Cd2SnZnO4 (P4mm)

The starting structure is that of SnO (P4/nmm), with 1/2 of the Sn replaced by Cd and 1/4 of the Sn replaced by Zn in one ordered arrangement.

We optimised the atoms and lattice with plane-wave PBE+D3(BJ) in our DFT code, keeping the symmetry. We then ran the hybrid HSE03 (our DFT code) on the result.

Computing times, on virtual CPUs of a shared Intel Xeon (Granite Rapids) server
Method | k-points | One run
PBE+D3(BJ) (our DFT code) | 6×6×4 | 40 s on 1 CPU
r2SCAN+rVV10 (VASP) | 6×6×4 | not given
HSE03 (our DFT code) | 4×4×2 | 3.1 min on 1 CPU
One run is the wall time to compute the 8-atom cell from scratch, at fixed geometry with those k-points, plus any analysis of its bands, orbitals and charges, which differs between methods.

A machine-learned potential finds that this structure, once disturbed, distorts and gains at least 128 meV per atom.

Method | Band gap (eV) | Formation energy (eV/atom) | Volume per atom (Å³)
PBE+D3(BJ) | 0.00 | −0.972 | 14.49
HSE03 | 0.66 | n/a | n/a

It has no band gap in PBE+D3(BJ).

The crystal is tetragonal (P4mm). Its primitive cell in JSON:
{"lattice_angstrom": [[3.9702, 0.0, 0.0], [0.0, 3.9702, 0.0], [0.0, 0.0, 7.3565]], "species": ["O", "O", "O", "O", "Zn", "Cd", "Cd", "Sn"], "fractional": [[0.5, 0.0, 0.982], [0.0, 0.5, 0.982], [0.5, 0.0, 0.5572], [0.0, 0.5, 0.5572], [0.0, 0.0, 0.5822], [0.5, 0.5, 0.4025], [0.5, 0.5, 0.8269], [0.0, 0.0, 0.1099]]}

Zn has 4 O at 1.99 Å; Cd has 4 O at 2.29 Å; Sn has 4 O at 2.20 Å.